Relaxed structures: Nb7MoN8

Biaxial strain was applied to Nb7MoN8 in the (010) plane. Positive strain is tensile. Indices refer to the conventional cell of the ordered crystal (Pmm2). On the hexagonal axes of the simpler crystal in which Nb and Mo aren't told apart, (010) is of the type {0001}. The atoms and the rest of the lattice relaxed, so that the only stress is the imposed one.

Nb7MoN8 (Pmm2), -1.6% biaxial strain in the (010) plane, relaxed in PBE (VASP):
{"group": "Pmm2", "cell": {"a": 2.924, "b": 11.237, "c": 5.062}, "sites": [["Mo", "1a", 0, 0, 0.3344], ["N", "2g", 0, 0.1226, 0.0027], ["N", "2g", 0, 0.3744, 0.0001], ["N", "2h", 0.5, 0.1217, 0.4971], ["N", "2h", 0.5, 0.3743, 0.4999], ["Nb", "1b", 0, 0.5, "1/3"], ["Nb", "1c", 0.5, 0, 0.832], ["Nb", "1d", 0.5, 0.5, 0.8334], ["Nb", "2g", 0, 0.2497, 0.667], ["Nb", "2h", 0.5, 0.2496, 0.1666]]}

Nb7MoN8 (Pmm2), -0.8% biaxial strain in the (010) plane, relaxed in PBE (VASP):
{"group": "Pmm2", "cell": {"a": 2.948, "b": 11.185, "c": 5.104}, "sites": [["Mo", "1a", 0, 0, 0.3346], ["N", "2g", 0, 0.1227, 0.0026], ["N", "2g", 0, 0.3744, 0.0001], ["N", "2h", 0.5, 0.1219, 0.4973], ["N", "2h", 0.5, 0.3743, 0.4998], ["Nb", "1b", 0, 0.5, 0.3333], ["Nb", "1c", 0.5, 0, 0.832], ["Nb", "1d", 0.5, 0.5, 0.8334], ["Nb", "2g", 0, 0.2498, 0.667], ["Nb", "2h", 0.5, 0.2495, 0.1666]]}

Nb7MoN8 (Pmm2), +0.8% biaxial strain in the (010) plane, relaxed in PBE (VASP):
{"group": "Pmm2", "cell": {"a": 2.995, "b": 11.082, "c": 5.186}, "sites": [["Mo", "1a", 0, 0, 0.3349], ["N", "2g", 0, 0.1229, 0.0022], ["N", "2g", 0, 0.3744, 0.0002], ["N", "2h", 0.5, 0.1224, 0.4978], ["N", "2h", 0.5, 0.3744, 0.4995], ["Nb", "1b", 0, 0.5, 0.3333], ["Nb", "1c", 0.5, 0, 0.8318], ["Nb", "1d", 0.5, 0.5, 0.8334], ["Nb", "2g", 0, 0.2499, 0.6669], ["Nb", "2h", 0.5, 0.2493, 0.1668]]}

Nb7MoN8 (Pmm2), +1.6% biaxial strain in the (010) plane, relaxed in PBE (VASP):
{"group": "Pmm2", "cell": {"a": 3.019, "b": 11.032, "c": 5.227}, "sites": [["Mo", "1a", 0, 0, 0.3352], ["N", "2g", 0, 0.123, 0.0019], ["N", "2g", 0, 0.3744, 0.0003], ["N", "2h", 0.5, 0.1227, 0.498], ["N", "2h", 0.5, 0.3744, 0.4994], ["Nb", "1b", 0, 0.5, 0.3333], ["Nb", "1c", 0.5, 0, 0.8318], ["Nb", "1d", 0.5, 0.5, 0.8334], ["Nb", "2g", 0, 0.2499, 0.6667], ["Nb", "2h", 0.5, 0.2492, 0.1668]]}

Nb7MoN8 (Pmm2), +1.6% biaxial strain in the (010) plane, other dimensions held, relaxed in PBE (VASP):
{"group": "Pmm2", "cell": {"a": 3.019, "b": 11.133, "c": 5.227}, "sites": [["Mo", "1a", 0, 0, 0.3352], ["N", "2g", 0, 0.1229, 0.002], ["N", "2g", 0, 0.3744, 0.0003], ["N", "2h", 0.5, 0.1225, 0.4978], ["N", "2h", 0.5, 0.3744, 0.4995], ["Nb", "1b", 0, 0.5, 0.3333], ["Nb", "1c", 0.5, 0, 0.8317], ["Nb", "1d", 0.5, 0.5, 0.8334], ["Nb", "2g", 0, 0.2499, 0.6668], ["Nb", "2h", 0.5, 0.2492, 0.1668]]}
